Relaxed structures from a DFT study of interstitial Cr in Pb2ZrTiO6 (R3m)

They can include metastable forms and reference structures, such as a clean host or a free molecule. Learned potentials proposed many of the starting structures, and made any amorphous part.

A periodic cell (CrO78Pb26Ti13Zr13, charge +3, atomic moments summing to 2.7 μB), relaxed in r2SCAN:
131
Lattice="11.4679 -3.3105 4.7477 8.6009 1.6552 -9.4954 2.867 8.2762 9.4954" pbc="T T T"
O 10 2.459 -7.628
Ti 8.65 1.66 -6.269
O 10.072 0.848 -5.321
O 7.2 0.861 -5.33
O 12.945 0.881 -5.306
O 15.825 0.871 -5.313
O 8.605 3.339 -5.344
Pb 11.593 3.314 -4.805
Zr 11.529 0.033 -3.864
Zr 17.268 0.035 -3.871
Zr 8.698 4.927 -3.909
O 13.032 -0.853 -2.877
O 15.736 -0.885 -2.907
O 18.767 -0.875 -2.883
O 5.686 1.822 -2.915
O 11.477 1.787 -2.881
O 17.218 1.774 -2.857
O 7.125 4.082 -2.892
O 10.182 4.112 -2.878
O 12.869 4.111 -2.88
Pb 8.75 1.638 -2.463
Pb 14.442 1.72 -2.539
Pb 11.631 6.634 -2.462
Ti 14.383 -1.655 -1.54
Ti 5.827 3.25 -1.539
Ti 17.238 3.344 -1.508
Ti 11.499 3.362 -1.518
O 2.863 0.023 -0.57
O 8.647 0.031 -0.556
O 14.4 -0.013 -0.595
O 4.374 2.432 -0.585
O 7.193 2.488 -0.567
O 10.066 2.51 -0.582
O 12.914 2.502 -0.595
O 15.757 2.508 -0.619
O 11.479 5 -0.585
O 10.097 7.484 -0.56
O 12.951 7.452 -0.578
O 18.598 2.491 -0.496
O 17.183 4.961 -0.508
Pb 11.446 -0.003 -0.077
Pb 5.846 0.09 -0.057
Pb 17.329 0.096 -0.095
Pb 14.503 5.024 -0.093
Pb 8.698 5.053 -0.062
Pb 0.086 0.027 -0.036
Zr 14.272 1.62 0.701
Zr 2.946 1.641 0.856
Zr 8.667 1.718 0.876
Zr 11.542 6.641 0.867
O 12.819 0.766 1.81
O 2.819 3.445 1.844
O 20.039 3.42 1.845
O 18.718 5.717 1.843
O 7.281 5.776 1.845
O 5.785 -1.511 1.902
O 11.482 -1.539 1.902
O 4.418 0.793 1.901
O 7.128 0.821 1.866
O 10.145 0.804 1.903
O 15.809 0.891 1.94
O 14.403 3.314 1.944
O 8.6 3.458 1.863
Pb 17.82 3.675 1.944
O 13.029 5.69 1.856
O 9.995 5.77 1.859
O 15.703 5.786 1.859
O 11.536 8.39 1.874
Pb 14.415 -1.587 2.297
Pb 8.673 -1.532 2.297
Pb 5.841 3.385 2.279
Pb 11.542 3.374 2.306
Pb 8.661 8.321 2.285
Pb 14.413 8.393 2.309
Cr 15.74 2.47 3.055
Ti 5.795 0.047 3.247
Ti 11.502 0.025 3.209
Ti 8.639 5.012 3.219
Ti 14.314 5.079 3.227
Ti 20.216 5.052 3.273
O 17.136 1.672 4.141
O 15.742 4.07 4.143
O 7.173 4.202 4.149
O 18.701 4.182 4.144
O 10.088 -0.773 4.187
O 12.992 -0.721 4.175
O 5.793 1.694 4.179
O 11.62 1.692 4.183
O 4.292 4.136 4.192
O 10.036 4.125 4.16
O 12.885 4.238 4.17
O 8.646 6.645 4.176
O 14.388 6.651 4.187
O 20.132 6.677 4.153
Pb 8.623 1.685 4.708
Pb 5.836 6.677 4.681
Pb 11.509 6.709 4.711
Pb 17.292 6.672 4.686
Pb 14.014 1.526 4.849
Zr 17.228 3.329 5.601
Zr 5.79 3.351 5.61
Zr 11.435 3.403 5.61
Zr 8.642 8.32 5.602
O 7.294 2.464 6.612
O 9.981 2.457 6.648
O 12.987 2.469 6.588
O 5.747 5.089 6.626
O 11.463 5.112 6.642
O 17.184 5.087 6.573
O 4.422 7.41 6.624
O 7.131 7.413 6.618
O 12.849 7.446 6.631
O 10.146 7.46 6.631
O 15.722 2.467 6.683
Pb 14.43 4.998 7.022
Pb 8.645 5.054 7.043
Pb 11.53 0.019 7.053
Ti 14.419 1.697 8.007
Ti 5.767 6.663 7.973
Ti 11.507 6.655 7.999
O 12.887 0.882 8.898
O 14.29 3.336 8.933
O 7.188 5.795 8.913
O 10.045 5.844 8.918
O 12.916 5.806 8.938
O 15.793 5.798 8.903
O 18.65 5.752 8.881
Pb 11.698 3.388 9.329
Zr 8.616 5.075 10.35
Zr 14.409 5.008 10.377
O 12.847 4.089 11.341

A periodic cell (CrO78Pb26Ti13Zr13, charge +5, atomic moments summing to 0.9 μB), relaxed in r2SCAN:
131
Lattice="11.4679 -3.3105 4.7477 8.6009 1.6552 -9.4954 2.867 8.2762 9.4954" pbc="T T T"
O 10.221 2.383 -7.418
Cr 11.477 1.713 -6.436
Ti 8.436 1.628 -6.287
O 10.13 0.938 -5.359
O 12.712 0.986 -5.424
O 7.15 0.848 -5.297
O 15.719 0.795 -5.254
O 8.562 3.317 -5.341
Pb 11.503 3.663 -4.601
Zr 11.408 -0.056 -3.86
Zr 17.197 -0.036 -3.866
Zr 8.548 4.935 -3.904
O 18.859 -0.782 -2.906
O 13.07 -0.746 -2.934
O 5.767 1.778 -2.88
O 11.554 1.757 -2.861
O 7.059 4.132 -2.87
O 10.153 4.13 -2.871
O 12.812 4.159 -2.883
O 15.761 -0.953 -2.83
O 17.287 1.743 -2.839
Pb 8.45 1.544 -2.515
Pb 14.199 1.565 -2.494
Pb 11.46 6.562 -2.428
Ti 14.329 -1.659 -1.516
Ti 5.754 3.281 -1.533
Ti 11.438 3.254 -1.463
Ti 17.172 3.284 -1.488
O 8.602 -0.001 -0.564
O 14.374 0.014 -0.561
O 2.838 0.054 -0.59
O 7.23 2.518 -0.615
O 12.962 2.544 -0.568
O 18.693 2.541 -0.569
O 11.515 4.97 -0.557
O 17.264 4.999 -0.563
O 4.367 2.543 -0.502
O 10.068 2.497 -0.508
O 15.808 2.539 -0.478
O 10.044 7.473 -0.545
O 12.854 7.554 -0.534
Pb 5.694 -0.247 -0.207
Pb 14.279 4.738 -0.168
Pb 11.435 -0.044 -0.059
Pb 17.111 -0.034 -0.062
Pb 8.513 4.871 -0.082
Zr 2.884 1.798 0.619
Zr 8.577 1.635 0.84
Zr 14.311 1.612 0.904
Zr 11.382 6.603 0.868
O 2.802 3.435 1.832
O 13.055 5.867 1.844
Pb 14.403 7.644 1.815
O 11.426 -1.566 1.851
O 7.012 0.824 1.882
O 10.106 0.832 1.887
O 12.774 0.782 1.87
O 15.88 0.856 1.924
O 8.558 3.415 1.864
O 14.305 3.434 1.876
O 20.055 3.4 1.893
O 9.967 5.727 1.938
O 7.29 5.826 1.905
O 15.694 5.802 1.9
O 18.802 5.807 1.892
O 11.452 8.416 1.863
O 4.181 0.792 2.011
Pb 14.135 -1.828 2.137
Pb 8.702 -1.813 2.274
Pb 17.16 3.14 2.259
Pb 11.383 3.209 2.272
Pb 5.727 3.298 2.32
Pb 8.449 8.144 2.272
Ti 5.921 0.018 3.171
Ti 11.402 0.009 3.226
Ti 8.607 4.939 3.238
Ti 20.031 4.91 3.239
Ti 14.33 4.898 3.284
O 9.977 -0.773 4.159
O 12.841 -0.837 4.165
O 5.759 1.625 4.205
O 11.455 1.664 4.193
O 17.299 1.667 4.181
O 4.267 4.039 4.181
O 10.015 4.122 4.187
O 15.738 4.081 4.196
O 7.128 4.17 4.174
O 12.874 4.189 4.199
O 18.627 4.21 4.229
O 8.655 6.605 4.222
O 14.419 6.617 4.178
O 20.179 6.625 4.182
Pb 22.802 6.437 4.532
Pb 8.659 1.595 4.713
Pb 14.324 1.71 4.689
Pb 5.674 6.548 4.691
Pb 11.347 6.536 4.651
Pb 17.172 6.535 4.677
Zr 5.824 3.311 5.624
Zr 11.474 3.292 5.624
Zr 17.198 3.275 5.612
Zr 8.541 8.241 5.633
O 15.712 2.383 6.63
O 9.933 2.486 6.626
O 5.677 5.087 6.649
O 11.291 5.09 6.608
O 17.129 5.064 6.626
O 12.826 7.354 6.648
O 4.445 7.53 6.596
O 10.161 7.532 6.623
O 7.265 2.441 6.689
O 13.013 2.515 6.673
O 7.131 7.387 6.747
Pb 11.342 -0.044 7.029
Pb 8.749 4.822 6.977
Pb 14.382 4.887 7.025
Ti 14.324 1.613 7.947
Ti 5.712 6.614 7.984
Ti 11.469 6.618 7.971
O 14.437 3.296 8.915
O 12.824 5.732 8.923
O 9.91 5.922 8.901
O 15.709 5.888 8.893
O 12.964 0.798 8.984
O 18.572 5.75 8.968
O 7.031 5.891 9.164
Pb 11.479 3.186 9.437
Zr 14.292 4.925 10.31
Zr 8.686 4.915 10.354
O 12.864 4.079 11.409
O 8.569 6.736 11.393

A periodic cell (CrO36Pb12Ti6Zr6, charge +4, atomic moments summing to 1.8 μB), relaxed in r2SCAN:
61
Lattice="5.7339 -6.621 -4.7477 -2.867 8.2762 -4.7477 5.7339 6.621 4.7477" pbc="T T T"
O 1.627 2.511 -7.605
O 4.264 2.532 -7.559
O 3.023 0.114 -7.526
Ti 2.847 1.588 -6.195
O 5.772 -1.633 -5.271
O 2.978 3.335 -5.279
O 4.25 5.893 -5.272
O 7.212 5.913 -5.299
O 4.373 0.952 -5.245
O 1.312 5.78 -5.168
Pb 5.569 3.161 -4.924
Zr 5.608 -0.055 -3.876
Zr 2.777 4.907 -3.878
Zr 8.543 4.926 -3.863
O 7.269 -0.767 -2.855
O 4.495 4.206 -2.915
O -1.208 4.271 -2.918
O 5.807 1.77 -2.825
O 2.971 6.723 -2.83
O 4.253 9.138 -2.846
O 1.614 9.195 -2.813
O 4.129 -0.829 -2.746
O 7.237 4.082 -2.654
Pb 8.361 1.552 -2.621
O 1.544 4.043 -2.596
Pb 5.53 6.459 -2.623
Pb 5.818 -3.466 -2.504
Pb 2.656 1.621 -2.472
Pb -0.172 6.529 -2.536
Ti 8.44 -1.658 -1.586
Ti -0.091 3.29 -1.596
Ti 5.646 3.322 -1.566
Ti 2.954 -1.665 -1.518
Ti 2.78 8.214 -1.477
O 8.432 0.048 -0.571
O 4.188 2.612 -0.583
O 9.912 2.614 -0.6
O 5.738 5.037 -0.599
O 4.307 7.514 -0.559
O 4.133 12.537 -0.594
O 2.767 0 -0.472
O 1.464 7.486 -0.467
O 3.007 9.919 -0.489
O 1.256 2.384 -0.447
O 7.249 7.483 -0.432
O 6.993 2.576 -0.331
Pb 2.595 4.879 -0.287
Pb 8.396 4.742 -0.246
Pb 5.513 9.886 -0.235
Pb 5.86 -0.144 -0.147
Pb 0.253 0.282 0.158
Zr 5.672 6.695 0.694
Zr 8.71 1.605 0.782
Zr 2.969 1.697 0.845
O 5.729 8.449 1.842
Pb 6.008 2.751 1.857
O 8.493 3.395 1.93
O 2.721 3.456 1.904
O 4.358 5.762 2.059
O 6.995 5.753 2.06
Cr 5.653 5.022 3.122

A periodic cell (CrO78Pb26Ti13Zr13, charge +4, atomic moments summing to 1.8 μB), relaxed in r2SCAN:
131
Lattice="11.4679 -3.3105 4.7477 8.6009 1.6552 -9.4954 2.867 8.2762 9.4954" pbc="T T T"
O 10.142 2.425 -7.494
Cr 11.456 1.705 -6.438
Ti 8.46 1.648 -6.291
O 10.131 0.937 -5.362
O 12.785 0.952 -5.371
O 7.171 0.852 -5.289
O 8.551 3.32 -5.319
O 15.723 0.808 -5.249
Pb 11.5 3.633 -4.593
Zr 11.451 -0.032 -3.87
Zr 17.205 -0.032 -3.864
Zr 8.551 4.942 -3.886
O 13.064 -0.762 -2.914
O 18.835 -0.793 -2.885
O 5.764 1.777 -2.875
O 7.057 4.144 -2.859
O 10.152 4.134 -2.861
O 12.812 4.151 -2.885
O 15.747 -0.924 -2.831
O 11.522 1.756 -2.827
O 17.272 1.75 -2.844
Pb 8.483 1.548 -2.496
Pb 14.231 1.568 -2.48
Pb 11.471 6.561 -2.421
Ti 14.344 -1.661 -1.514
Ti 5.738 3.275 -1.514
Ti 11.436 3.25 -1.453
Ti 17.186 3.276 -1.49
O 8.606 0.008 -0.567
O 14.367 0.014 -0.558
O 2.867 0.056 -0.612
O 7.227 2.518 -0.606
O 12.963 2.549 -0.561
O 18.688 2.537 -0.564
O 11.523 4.98 -0.564
O 17.243 4.991 -0.563
O 4.364 2.519 -0.497
O 10.061 2.513 -0.484
O 15.801 2.529 -0.491
O 10.058 7.477 -0.548
O 12.875 7.564 -0.508
Pb 14.304 4.733 -0.163
Pb 11.403 9.747 -0.159
Pb 5.708 -0.209 -0.144
Pb 11.425 -0.041 -0.057
Pb 8.518 4.862 -0.072
Pb 17.14 -0.031 -0.046
Zr 2.846 1.78 0.661
Zr 8.552 1.623 0.865
Zr 14.314 1.605 0.906
Zr 11.393 6.59 0.873
O 11.424 -1.55 1.847
O 2.832 3.454 1.827
Pb 14.411 7.637 1.848
O 6.967 0.826 1.87
O 10.09 0.826 1.895
O 12.761 0.81 1.874
O 15.872 0.842 1.931
O 8.531 3.408 1.88
O 14.326 3.43 1.869
O 20.087 3.41 1.889
O 9.959 5.711 1.919
O 7.291 5.826 1.908
O 15.696 5.807 1.896
O 18.789 5.788 1.899
O 13.052 5.851 1.856
O 11.422 8.394 1.876
O 4.171 0.783 2.007
Pb 14.184 -1.836 2.165
Pb 8.698 -1.826 2.278
Pb 17.162 3.145 2.273
Pb 11.391 3.187 2.276
Pb 5.738 3.257 2.324
Pb 8.494 8.148 2.275
Ti 5.863 -0.013 3.222
Ti 11.402 -0.001 3.226
Ti 8.612 4.944 3.246
Ti 20.043 4.917 3.249
Ti 14.329 4.893 3.286
O 9.983 -0.79 4.162
O 12.848 -0.834 4.155
O 5.784 1.654 4.189
O 11.435 1.656 4.196
O 17.273 1.662 4.195
O 4.265 4.058 4.188
O 10.013 4.12 4.188
O 15.752 4.088 4.187
O 7.134 4.194 4.197
O 12.879 4.155 4.192
O 18.635 4.189 4.22
O 8.656 6.622 4.206
O 14.393 6.593 4.19
O 20.147 6.622 4.192
Pb 8.648 1.596 4.714
Pb 14.337 1.71 4.701
Pb 17.179 6.547 4.677
Pb 5.72 6.563 4.711
Pb 11.404 6.557 4.672
Zr 5.819 3.315 5.624
Zr 11.474 3.288 5.623
Zr 17.207 3.28 5.621
Zr 8.569 8.249 5.63
O 15.689 2.438 6.64
O 9.917 2.501 6.628
O 11.325 5.09 6.605
O 17.146 5.075 6.62
O 12.824 7.381 6.623
O 4.429 7.52 6.615
O 10.162 7.519 6.628
O 7.257 2.44 6.687
O 12.992 2.491 6.669
O 5.677 5.084 6.661
O 7.108 7.388 6.687
Pb 8.749 4.82 6.986
Pb 14.395 4.887 7.03
Pb 11.404 -0.055 7.052
Ti 14.336 1.619 7.96
Ti 5.734 6.607 7.993
Ti 11.48 6.616 7.968
O 14.382 3.299 8.927
O 12.851 5.763 8.918
O 9.95 5.895 8.904
O 15.728 5.863 8.898
O 12.952 0.789 8.967
O 18.598 5.766 8.958
O 7.062 5.883 9.133
Pb 11.512 3.204 9.441
Zr 8.695 4.916 10.345
Zr 14.309 4.933 10.323
O 12.844 4.112 11.404
O 8.597 6.729 11.379

A periodic cell (CrO36Pb12Ti6Zr6, charge +2, atomic moments summing to 3.4 μB), relaxed in r2SCAN:
61
Lattice="5.7339 -6.621 -4.7477 -2.867 8.2762 -4.7477 5.7339 6.621 4.7477" pbc="T T T"
O 1.604 2.51 -7.576
O 4.374 2.409 -7.366
Ti 2.817 1.732 -6.356
O 2.942 3.336 -5.266
O 1.525 5.9 -5.298
O 7.26 5.905 -5.278
O 5.739 -1.658 -5.246
O 4.288 0.848 -5.163
O 4.43 5.797 -5.126
Pb 5.471 3.2 -4.935
Cr 2.939 0.027 -3.989
Zr 8.531 4.953 -3.957
Zr 5.867 -0.013 -3.879
Zr 2.778 4.994 -3.927
O 4.272 -0.801 -2.815
O 5.724 1.781 -2.79
O 1.386 4.057 -2.775
O 4.341 4.117 -2.817
O 2.931 6.734 -2.819
O 8.704 6.754 -2.844
O 1.613 9.176 -2.827
O 3.009 -3.258 -2.745
O 7.275 -0.856 -2.72
O 7.12 4.195 -2.694
O 4.279 9.084 -2.736
Pb 5.436 -3.282 -2.597
Pb 5.511 6.449 -2.55
Pb 8.786 1.403 -2.542
Pb -0.258 6.547 -2.538
Pb 2.869 2.113 -2.311
Ti 2.813 -1.652 -1.495
Ti 8.546 -1.721 -1.472
Ti 5.746 3.247 -1.549
Ti 0.027 3.333 -1.478
Ti 2.836 8.239 -1.515
Pb 8.593 4.425 -0.724
O 8.756 0.014 -0.506
O 1.407 2.497 -0.453
O 10.017 2.549 -0.514
O 4.283 2.566 -0.48
O 5.609 4.999 -0.533
O 1.461 7.528 -0.479
O 4.318 7.517 -0.503
O 2.965 9.969 -0.525
O 4.386 12.47 -0.45
O 2.994 -0.017 -0.421
O 7.136 2.551 -0.432
O 7.288 7.461 -0.421
Pb 5.516 -0.055 -0.164
Pb 5.529 9.829 -0.121
Pb 3.025 4.901 -0.034
Zr 5.738 6.6 0.831
Zr 2.814 1.606 0.922
Zr 8.536 1.599 0.904
O 4.219 5.849 1.925
O 5.607 8.394 1.911
O 3.003 3.419 1.959
O 7.31 5.826 1.95
O 4.358 10.836 1.98
Pb 5.626 3.125 2.176
Pb 5.565 6.477 4.53

A periodic cell (CrO36Pb12Ti6Zr6, charge +6), relaxed in r2SCAN:
61
Lattice="5.7339 -6.621 -4.7477 -2.867 8.2762 -4.7477 5.7339 6.621 4.7477" pbc="T T T"
O 4.205 2.421 -7.55
Pb 3.042 4.833 -7.214
Ti 2.93 1.641 -6.204
O 4.21 0.696 -5.257
O 7.184 5.833 -5.26
O 4.283 5.861 -5.275
O 5.82 -1.696 -5.24
O 2.864 3.248 -5.208
O 1.354 5.646 -5.249
Pb 2.993 -1.552 -4.943
Pb 0.261 3.348 -4.893
Pb 5.951 3.271 -4.926
Pb 8.225 8.032 -4.614
Zr 5.752 -0.053 -3.852
Zr 8.692 4.882 -3.923
Zr 2.925 5.068 -3.871
O 5.572 1.765 -2.918
O 8.455 6.678 -2.876
O 1.475 9.012 -2.874
O 4.221 8.971 -2.883
O 4.168 -0.919 -2.812
O 7.301 -0.723 -2.768
Pb 3.345 2.085 -2.764
O 1.434 3.916 -2.824
O 7.158 3.965 -2.836
O 4.365 4.087 -2.781
O 2.721 6.68 -2.757
O 7.191 9.031 -2.844
Pb 5.786 6.775 -2.609
Pb 8.607 1.581 -2.494
Pb 0.138 6.794 -2.498
Ti 2.96 -1.847 -1.554
Cr 1.347 0.721 -1.611
Ti 8.604 -1.667 -1.538
Ti 5.858 3.341 -1.532
Ti -0.075 3.44 -1.542
Ti 2.87 8.295 -1.549
O 2.617 0.035 -0.611
O 1.349 2.189 -0.611
O 7.105 2.245 -0.621
O 4.252 2.451 -0.58
O 2.781 9.944 -0.597
O 4.297 12.41 -0.562
O 8.803 -0.026 -0.491
O 10.02 2.58 -0.523
O 5.888 4.856 -0.461
O 4.199 7.395 -0.522
O 1.349 7.532 -0.531
O 7.117 7.454 -0.542
Pb 5.799 0.135 -0.147
Pb 2.84 5.026 -0.134
Zr 5.609 6.541 0.629
Zr 8.581 1.724 0.831
Zr 2.92 1.701 0.905
O 4.245 5.651 1.848
O 2.717 3.411 1.913
O 8.403 3.458 1.871
O 4.449 10.633 1.892
O 7.159 5.976 2.091
O 5.868 8.111 2.134
Pb 5.741 3.354 2.284

A periodic cell (CrO36Pb12Ti6Zr6, charge +6), relaxed in r2SCAN:
61
Lattice="5.7339 -6.621 -4.7477 -2.867 8.2762 -4.7477 5.7339 6.621 4.7477" pbc="T T T"
O 4.21 2.497 -7.526
Ti 2.924 1.627 -6.291
O 4.234 0.671 -5.358
O 4.248 5.751 -5.434
O 2.784 3.153 -5.158
O 7.102 5.679 -5.21
O 1.211 5.769 -5.151
O 5.852 -1.753 -5.099
Pb 2.85 -1.536 -4.851
Pb 5.929 3.327 -4.941
Zr 2.831 4.95 -4.322
Zr 5.633 0.044 -3.91
Zr 8.721 4.901 -3.82
O 5.598 1.875 -2.951
O 4.546 4.421 -2.957
O -1.033 4.29 -2.851
O 3.217 6.675 -2.916
O 8.61 6.729 -2.929
O 1.55 8.944 -2.857
Pb 5.856 -3.57 -2.824
O 4.06 -0.702 -2.8
Pb 6.177 6.844 -2.788
O 7.228 9.078 -2.805
O 7.184 -0.711 -2.741
O 7.198 4.067 -2.695
O 4.292 9.112 -2.635
Pb 8.584 1.511 -2.531
Pb 2.879 1.619 -2.493
Pb 0.038 6.59 -2.48
O 2.253 4.566 -2.248
Cr 3.743 5.432 -1.784
Ti 2.838 -1.674 -1.559
Ti 5.803 3.209 -1.575
Ti -0.118 3.208 -1.453
Ti 2.812 8.352 -1.524
Ti 8.667 -1.649 -1.382
O 5.203 4.905 -0.694
O 4.053 7.003 -0.694
O 2.622 -0.04 -0.551
O 4.27 2.321 -0.649
O 9.95 2.499 -0.572
O 7.128 7.308 -0.614
O 1.366 7.473 -0.554
O 4.207 12.336 -0.644
O 1.315 2.443 -0.452
O 7.037 2.376 -0.489
O 8.518 -0.065 -0.412
Pb 5.606 9.999 -0.39
O 2.943 9.754 -0.326
Pb 0.171 -0.033 -0.191
Pb 5.872 0.107 -0.203
Pb 2.488 4.906 0.351
Zr 2.951 1.572 0.791
Zr 5.674 6.688 0.781
Zr 8.58 1.695 0.91
O 7.045 5.605 1.78
O 5.702 8.42 1.842
O 2.725 3.381 1.859
O 8.613 3.43 1.917
O 4.14 5.74 1.956
Pb 5.775 3.532 2.181

A periodic cell (CrO36Pb12Ti6Zr6, charge +6), relaxed in r2SCAN:
61
Lattice="5.7339 -6.621 -4.7477 -2.867 8.2762 -4.7477 5.7339 6.621 4.7477" pbc="T T T"
O 4.171 2.47 -7.597
Ti 2.999 1.682 -6.298
O 5.849 -1.541 -5.331
O 2.891 3.362 -5.339
O 7.232 5.989 -5.316
O 4.216 0.826 -5.198
O 1.412 5.903 -5.212
O 4.358 5.921 -5.237
O 4.38 -3.82 -4.962
Pb 5.714 3.175 -4.805
Pb -0.023 3.512 -4.307
Zr 2.888 4.999 -3.955
Zr 8.556 4.957 -3.947
Zr 5.638 -0.081 -3.812
O 4.447 8.798 -2.953
O 4.195 -1.195 -2.909
Pb 8.489 1.397 -2.864
O 4.37 4.079 -2.875
O 7.043 4.128 -2.897
O 7.061 8.802 -2.93
O 1.627 9.116 -2.877
O 7.228 -0.852 -2.842
O 5.735 1.705 -2.763
O 1.399 4.127 -2.79
O -1.323 4.247 -2.756
Pb 5.718 6.185 -2.79
O 2.87 6.704 -2.763
O 8.613 6.692 -2.774
Pb 5.7 -3.314 -2.491
Pb 2.857 1.826 -2.474
Pb -0.043 6.541 -2.486
O 5.745 10.673 -2.193
Cr 5.744 8.961 -1.775
Ti 8.591 -1.671 -1.592
Ti 2.743 8.278 -1.552
Ti 2.857 -1.498 -1.454
Ti 5.674 3.308 -1.489
Ti 0.049 3.328 -1.32
O 8.652 0.118 -0.744
O 5.72 5.1 -0.655
O 4.545 7.903 -0.714
O 6.926 7.89 -0.712
O 2.919 0.096 -0.594
O 2.883 10.023 -0.616
O 1.487 2.586 -0.46
O 4.266 2.586 -0.523
O 4.319 12.553 -0.5
O 7.126 2.745 -0.387
O 1.534 7.539 -0.393
Pb 8.558 5.032 -0.329
Pb 2.855 4.929 -0.183
Pb 5.662 -0.151 -0.148
Zr 8.587 1.693 0.432
Zr 5.787 6.644 0.812
Zr 2.882 1.686 0.919
O 4.175 5.923 1.723
O 7.27 5.67 1.818
O 2.95 3.437 1.938
O 5.736 8.44 1.99
Pb 5.717 3.317 2.267
Pb 5.757 6.424 4.567

A periodic cell (CrO36Pb12Ti6Zr6, charge +3, atomic moments summing to 2.7 μB), relaxed in r2SCAN:
61
Lattice="5.7339 -6.621 -4.7477 -2.867 8.2762 -4.7477 5.7339 6.621 4.7477" pbc="T T T"
O 4.176 2.531 -7.558
Ti 2.934 1.597 -6.314
O 4.313 0.884 -5.25
O 5.594 -1.639 -5.228
O 3.041 3.339 -5.245
O 1.311 5.705 -5.242
O 4.312 5.926 -5.055
O 7.022 5.882 -5.091
Pb 3.06 -1.724 -4.973
Pb 5.585 3.066 -4.965
Pb -0.14 3.696 -4.639
Zr 8.52 4.933 -3.936
Zr 2.791 4.951 -3.9
Zr 5.794 -0.062 -3.83
Pb 5.661 6.114 -3.141
O 4.1 -0.767 -2.802
O 5.557 1.785 -2.825
O 1.279 4.101 -2.787
O 2.765 6.72 -2.791
O 8.678 6.753 -2.816
O 7.011 4.226 -2.691
O 4.33 4.276 -2.699
O 1.501 9.123 -2.7
O 4.326 9.059 -2.705
O 7.118 9.105 -2.652
O 7.069 -0.889 -2.58
Pb 8.82 1.572 -2.617
Pb 5.936 -3.487 -2.518
Pb 3.039 1.557 -2.518
Pb -0.03 6.524 -2.446
Ti 2.912 -1.649 -1.561
Ti 8.639 -1.64 -1.638
Cr 5.711 8.27 -1.599
Ti 5.761 3.269 -1.464
Ti 2.742 8.279 -1.507
Ti 0.056 3.248 -1.445
O 4.157 2.544 -0.562
O 2.758 -0.023 -0.469
O 8.523 0.055 -0.517
O 9.925 2.633 -0.529
O 4.325 7.457 -0.526
O 7.13 7.518 -0.489
O 4.298 12.34 -0.495
O 7.001 2.434 -0.403
O 1.318 2.472 -0.41
Pb 3.153 4.905 -0.358
O 1.428 7.462 -0.42
O 2.876 9.869 -0.397
O 5.592 4.84 -0.287
Pb 0.266 -0.101 -0.227
Pb 5.98 -0.133 -0.199
Zr 8.655 1.678 0.754
Zr 2.948 1.639 0.884
Zr 5.792 6.604 0.879
O 8.452 3.474 1.843
O 4.098 5.852 1.932
O 4.363 10.818 1.921
O 2.741 3.403 2.002
O 5.548 8.351 2.022
Pb 6.011 3.34 2.09
O 7.064 5.744 2.136
